Relaxed structures: CdCr2Se4

In CdCr2Se4, a fraction x of the Cd atoms was replaced by Mg. Every composition used one cell of 14 atoms with 2 of these sites, and the atoms and the lattice relaxed.

CdCr2Se4 (Fd-3m), spin-polarized, relaxed in PBEsol+U (VASP):
{"group": "Fd-3m", "origin": 2, "cell": {"a": 10.805}, "sites": [["Cd", "8a", 0.125, 0.125, 0.125], ["Cr", "16d", 0, 0, 0.5], ["Se", "32e", 0.0143, 0.0143, 0.7357]]}

CdCr2Se4 (Fd-3m), spin-polarized, relaxed in LAK (VASP):
{"group": "Fd-3m", "origin": 2, "cell": {"a": 10.992}, "sites": [["Cd", "8a", 0.125, 0.125, 0.125], ["Cr", "16d", 0, 0, 0.5], ["Se", "32e", 0.0149, 0.0149, 0.7351]]}

MgCdCr4Se8 (F-43m), spin-polarized, relaxed in PBEsol+U (VASP):
{"group": "F-43m", "cell": {"a": 10.767}, "sites": [["Cd", "4c", 0.25, 0.25, 0.25], ["Cr", "16e", 0.1256, 0.1256, 0.8744], ["Mg", "4b", 0, 0, 0.5], ["Se", "16e", 0.1106, 0.1106, 0.1106], ["Se", "16e", 0.1373, 0.1373, 0.6373]]}

MgCdCr4Se8 (F-43m), spin-polarized, relaxed in LAK (VASP):
{"group": "F-43m", "cell": {"a": 10.92}, "sites": [["Cd", "4c", 0.25, 0.25, 0.25], ["Cr", "16e", 0.1255, 0.1255, 0.8745], ["Mg", "4b", 0, 0, 0.5], ["Se", "16e", 0.11, 0.11, 0.11], ["Se", "16e", 0.1368, 0.1368, 0.6368]]}

MgCr2Se4 (Fd-3m), spin-polarized, relaxed in PBEsol (Quantum ESPRESSO):
{"group": "Fd-3m", "origin": 2, "cell": {"a": 10.607}, "sites": [["Cr", "16d", 0, 0, 0.5], ["Mg", "8a", 0.125, 0.125, 0.125], ["Se", "32e", 0.0135, 0.0135, 0.7365]]}

MgCr2Se4 (Fd-3m), spin-polarized, relaxed in PBEsol+U (VASP):
{"group": "Fd-3m", "origin": 2, "cell": {"a": 10.727}, "sites": [["Cr", "16d", 0, 0, 0.5], ["Mg", "8a", 0.125, 0.125, 0.125], ["Se", "32e", 0.0123, 0.0123, 0.7377]]}

MgCr2Se4 (Fd-3m), spin-polarized, relaxed in LAK (VASP):
{"group": "Fd-3m", "origin": 2, "cell": {"a": 10.843}, "sites": [["Cr", "16d", 0, 0, 0.5], ["Mg", "8a", 0.125, 0.125, 0.125], ["Se", "32e", 0.0118, 0.0118, 0.7382]]}
